Crystal record: MoWCo3Pt4 (Cm)

This crystal was derived from W2Co3Pt4 (C2/m) by replacing 50% of the W by Mo in an ordered pattern.

Our DFT code relaxed the cell in PBEsol, with our DFT code's soft PAW datasets, plane waves to 420 eV, Gaussian smearing of 0.1 eV. That geometry also served for TM (VASP). A copy was also relaxed with the machine-learned potential PET-OMat-S.

Computing times, on virtual CPUs of a shared AMD EPYC server
Method | k-points | One run
PBEsol (our DFT code) | 9×9×4 | 2.3 min on 2 CPUs
TM (VASP) | 9×9×4 | not given
r2SCAN (our DFT code) | 9×9×4 | 2.9 min on 2 CPUs
PET-OMat-S | n/a | under 1 s on 1 CPU
One run is the wall time to compute the 9-atom cell from scratch, at fixed geometry with those k-points, plus any analysis of its bands, orbitals and charges, which differs between methods.

TM is Tao and Mo's meta-GGA, which comes from an expansion of the density matrix. Bulk MoWCo3Pt4 was computed with parallel spins. At its relaxed geometry under PBEsol, the lower of two antiparallel starts ends within 15 meV per magnetic atom, so the true order is left open.

The crystal is monoclinic (Cm). Its primitive cell in extended XYZ format, in Å:
9
Lattice="4.2945 -1.8842 -0.0072 4.2945 1.8842 -0.0072 -2.6598 0 7.5022" pbc="T T T"
Co 0.005 0 0.007
Co 1.608 0 3.353
Co 4.325 0 4.136
Mo 0.767 0 5.7
W 5.158 0 1.769
Pt -0.824 0 2.514
Pt 6.753 0 4.982
Pt 2.585 0 0.82
Pt 3.34 0 6.668

At 0 K, PBEsol finds no imaginary vibration at the zone centre.

Formation energy (eV/atom): PBEsol gives −0.196, PET-OMat-S gives −0.182
Spin moment per atom (μB): PBEsol gives 0.31, TM gives 0.37
Volume per atom (Å³): PBEsol gives 13.48, PET-OMat-S gives 13.95
Bulk modulus (GPa): PBEsol gives 283, PET-OMat-S gives 236

It has no band gap in PBEsol, and the states at the Fermi level are mainly Co d and Pt d. The hybrid HSE12 in our DFT code has no result, as its electronic state failed the program's own checks. The hybrid HSE06 in our DFT code has no result, as its electronic state failed the program's own checks.